Crystal record: BeCu2GeSe4 (I-42m)

The starting structure is a calculated one, made by putting other elements into a structure from the Materials Project or the Crystallography Open Database and relaxing it with the learned potential PET-OMat.

Method
VASP relaxed the cell in r2SCAN, with PBE PAW potentials (Be, Cu, Ge_d, Se), a 500 eV cutoff, Gaussian smearing of 0.1 eV. That geometry also served for the hybrid HSE06 (VASP). A copy was also relaxed with PBEsol (VASP) and the machine-learned potential PET-OMAD-S.

Computing times, on virtual CPUs of a shared Intel Xeon server
Method | k-points | One run
r2SCAN (VASP) | 9×9×9 | not given
r2SCAN (GPAW) | 9×9×9 | 4 min on 8 CPUs
PBEsol (VASP) | 9×9×9 | not given
MS0 (VASP) | 9×9×9 | not given
HSE06 (VASP) | 5×5×5 | not given
PET-OMAD-S | n/a | under 1 s on 1 CPU
One run is the wall time to compute the 8-atom cell from scratch, at fixed geometry with those k-points, plus any analysis of its bands, orbitals and charges, which differs between methods.

The density of states is a broadened average over interpolated bands, and can be 20% or more from the value at the Fermi level itself.

Structure
{"space_group": "I-42m (No. 121)", "abc_angstrom": [5.383, 5.383, 11.22], "angles": [90, 90, 90], "sites": [["Be", "2a", 0, 0, 0], ["Cu", "4d", 0, 0.5, 0.25], ["Ge", "2b", 0, 0, 0.5], ["Se", "8i", 0.2618, 0.2618, 0.3775]]}

Properties
Property | Method and value
Band gap (eV) | r2SCAN gives 0.04, HSE06 gives 0.74, PBEsol gives 0.00
Formation energy (eV/atom) | r2SCAN gives −0.433, PBEsol gives −0.345, PET-OMAD-S gives −0.356
Volume per atom (Å³) | r2SCAN gives 20.32, PBEsol gives 20.01, PET-OMAD-S gives 19.94
Bulk modulus (GPa) | PET-OMAD-S gives 70
Density of states at E_F (states/eV per atom) | PBEsol gives 0.10

The r2SCAN gap is so narrow that the bands may be crossed or inverted.

Stability
At 0 K, PET-OMAD-S finds no imaginary vibration in a supercell of 64 atoms.